Relaxed structures: HfTi3SiC2

In HfTi3SiC2, every Hf atom was replaced by V, Nb or Ta. Each began in the structure of HfTi3SiC2, and the atoms and the lattice relaxed within its symmetry.

HfTi3SiC2 (Cmcm), relaxed in vdW-DF3-opt2 (Quantum ESPRESSO):
{"group": "Cmcm", "cell": {"a": 3.171, "b": 10.415, "c": 11.257}, "sites": [["C", "8f", 0, 0.3655, 0.5565], ["Hf", "4c", 0, 0.4229, 0.75], ["Si", "4c", 0, 0.1257, 0.75], ["Ti", "4a", 0, 0, 0], ["Ti", "8f", 0, 0.2611, 0.1025]]}

HfTi3SiC2 (Cmcm), relaxed in r2SCAN+SOC (our DFT code):
{"group": "Cmcm", "cell": {"a": 3.179, "b": 10.449, "c": 11.27}, "sites": [["C", "8f", 0, 0.365, 0.5565], ["Hf", "4c", 0, 0.4232, 0.75], ["Si", "4c", 0, 0.125, 0.75], ["Ti", "4a", 0, 0, 0], ["Ti", "8f", 0, 0.2613, 0.1027]]}

Ti3VSiC2 (Cmcm), relaxed in PBEsol (our DFT code):
{"group": "Cmcm", "cell": {"a": 3.134, "b": 10.154, "c": 10.494}, "sites": [["C", "8f", 0, 0.3654, 0.5647], ["Si", "4c", 0, 0.0971, 0.75], ["Ti", "4a", 0, 0, 0], ["Ti", "8f", 0, 0.2642, 0.1092], ["V", "4c", 0, 0.4195, 0.75]]}

Ti3VSiC2 (Cmcm), relaxed in vdW-DF3-opt2 (Quantum ESPRESSO):
{"group": "Cmcm", "cell": {"a": 3.15, "b": 10.218, "c": 10.528}, "sites": [["C", "8f", 0, 0.3653, 0.5646], ["Si", "4c", 0, 0.0965, 0.75], ["Ti", "4a", 0, 0, 0], ["Ti", "8f", 0, 0.2642, 0.1095], ["V", "4c", 0, 0.4196, 0.75]]}

Ti3VSiC2 (Cmcm), relaxed in r2SCAN+SOC (our DFT code):
{"group": "Cmcm", "cell": {"a": 3.154, "b": 10.251, "c": 10.546}, "sites": [["C", "8f", 0, 0.365, 0.565], ["Si", "4c", 0, 0.096, 0.75], ["Ti", "4a", 0, 0, 0], ["Ti", "8f", 0, 0.2645, 0.1094], ["V", "4c", 0, 0.4201, 0.75]]}

Ti3VSiC2 (Cmcm), relaxed in HSE06 (our DFT code):
{"group": "Cmcm", "cell": {"a": 3.132, "b": 10.184, "c": 10.516}, "sites": [["C", "8f", 0, 0.3649, 0.5654], ["Si", "4c", 0, 0.0953, 0.75], ["Ti", "4a", 0, 0, 0], ["Ti", "8f", 0, 0.2648, 0.1091], ["V", "4c", 0, 0.4192, 0.75]]}

Ti3NbSiC2 (Cmcm), relaxed in PBEsol (our DFT code):
{"group": "Cmcm", "cell": {"a": 3.184, "b": 10.158, "c": 10.925}, "sites": [["C", "8f", 0, 0.3653, 0.5597], ["Nb", "4c", 0, 0.4225, 0.75], ["Si", "4c", 0, 0.1157, 0.75], ["Ti", "4a", 0, 0, 0], ["Ti", "8f", 0, 0.2629, 0.105]]}

Ti3NbSiC2 (Cmcm), relaxed in vdW-DF3-opt2 (Quantum ESPRESSO):
{"group": "Cmcm", "cell": {"a": 3.203, "b": 10.219, "c": 10.953}, "sites": [["C", "8f", 0, 0.3652, 0.5594], ["Nb", "4c", 0, 0.4225, 0.75], ["Si", "4c", 0, 0.1147, 0.75], ["Ti", "4a", 0, 0, 0], ["Ti", "8f", 0, 0.2628, 0.1053]]}

Ti3NbSiC2 (Cmcm), relaxed in r2SCAN+SOC (our DFT code):
{"group": "Cmcm", "cell": {"a": 3.214, "b": 10.255, "c": 10.958}, "sites": [["C", "8f", 0, 0.3648, 0.5596], ["Nb", "4c", 0, 0.423, 0.75], ["Si", "4c", 0, 0.1134, 0.75], ["Ti", "4a", 0, 0, 0], ["Ti", "8f", 0, 0.2631, 0.1054]]}

Ti3NbSiC2 (Cmcm), relaxed in HSE06 (our DFT code):
{"group": "Cmcm", "cell": {"a": 3.197, "b": 10.193, "c": 10.915}, "sites": [["C", "8f", 0, 0.3645, 0.5596], ["Nb", "4c", 0, 0.4227, 0.75], ["Si", "4c", 0, 0.1131, 0.75], ["Ti", "4a", 0, 0, 0], ["Ti", "8f", 0, 0.2632, 0.105]]}

TaTi3SiC2 (Cmcm), relaxed in PBEsol (our DFT code):
{"group": "Cmcm", "cell": {"a": 3.177, "b": 10.164, "c": 10.913}, "sites": [["C", "8f", 0, 0.3651, 0.5604], ["Si", "4c", 0, 0.1158, 0.75], ["Ta", "4c", 0, 0.4219, 0.75], ["Ti", "4a", 0, 0, 0], ["Ti", "8f", 0, 0.2635, 0.105]]}

TaTi3SiC2 (Cmcm), relaxed in vdW-DF3-opt2 (Quantum ESPRESSO):
{"group": "Cmcm", "cell": {"a": 3.195, "b": 10.225, "c": 10.94}, "sites": [["C", "8f", 0, 0.365, 0.5603], ["Si", "4c", 0, 0.1147, 0.75], ["Ta", "4c", 0, 0.4219, 0.75], ["Ti", "4a", 0, 0, 0], ["Ti", "8f", 0, 0.2635, 0.1053]]}

TaTi3SiC2 (Cmcm), relaxed in r2SCAN+SOC (our DFT code):
{"group": "Cmcm", "cell": {"a": 3.206, "b": 10.259, "c": 10.931}, "sites": [["C", "8f", 0, 0.3646, 0.5607], ["Si", "4c", 0, 0.1132, 0.75], ["Ta", "4c", 0, 0.4224, 0.75], ["Ti", "4a", 0, 0, 0], ["Ti", "8f", 0, 0.2638, 0.1055]]}

TaTi3SiC2 (Cmcm), relaxed in HSE06 (our DFT code):
{"group": "Cmcm", "cell": {"a": 3.191, "b": 10.199, "c": 10.911}, "sites": [["C", "8f", 0, 0.3644, 0.5604], ["Si", "4c", 0, 0.1142, 0.75], ["Ta", "4c", 0, 0.4223, 0.75], ["Ti", "4a", 0, 0, 0], ["Ti", "8f", 0, 0.2638, 0.1049]]}

Ti3VSiC2 (Cmcm), held on the lattice of HfTi3SiC2, relaxed in r2SCAN (our DFT code):
{"group": "Cmcm", "cell": {"a": 3.181, "b": 10.449, "c": 11.274}, "sites": [["C", "8f", 0, 0.3645, 0.5654], ["Si", "4c", 0, 0.0967, 0.75], ["Ti", "4a", 0, 0, 0], ["Ti", "8f", 0, 0.2644, 0.1058], ["V", "4c", 0, 0.415, 0.75]]}

Ti3VSiC2 (Cmcm), held on the lattice of HfTi3SiC2, relaxed in PBEsol (our DFT code):
{"group": "Cmcm", "cell": {"a": 3.153, "b": 10.356, "c": 11.231}, "sites": [["C", "8f", 0, 0.3648, 0.5653], ["Si", "4c", 0, 0.0985, 0.75], ["Ti", "4a", 0, 0, 0], ["Ti", "8f", 0, 0.2649, 0.1052], ["V", "4c", 0, 0.413, 0.75]]}

Ti3VSiC2 (Cmcm), held on the lattice of HfTi3SiC2, relaxed in vdW-DF3-opt2 (Quantum ESPRESSO):
{"group": "Cmcm", "cell": {"a": 3.171, "b": 10.415, "c": 11.257}, "sites": [["C", "8f", 0, 0.3647, 0.5652], ["Si", "4c", 0, 0.0975, 0.75], ["Ti", "4a", 0, 0, 0], ["Ti", "8f", 0, 0.2648, 0.1056], ["V", "4c", 0, 0.4132, 0.75]]}

Ti3VSiC2 (Cmcm), held on the lattice of HfTi3SiC2, relaxed in r2SCAN+SOC (our DFT code):
{"group": "Cmcm", "cell": {"a": 3.179, "b": 10.449, "c": 11.269}, "sites": [["C", "8f", 0, 0.3646, 0.5654], ["Si", "4c", 0, 0.0967, 0.75], ["Ti", "4a", 0, 0, 0], ["Ti", "8f", 0, 0.2644, 0.1058], ["V", "4c", 0, 0.4151, 0.75]]}

Ti3VSiC2 (Cmcm), held on the lattice of HfTi3SiC2, relaxed in HSE06 (our DFT code):
{"group": "Cmcm", "cell": {"a": 3.163, "b": 10.415, "c": 11.254}, "sites": [["C", "8f", 0, 0.3644, 0.5661], ["Si", "4c", 0, 0.0961, 0.75], ["Ti", "4a", 0, 0, 0], ["Ti", "8f", 0, 0.2644, 0.1053], ["V", "4c", 0, 0.4147, 0.75]]}
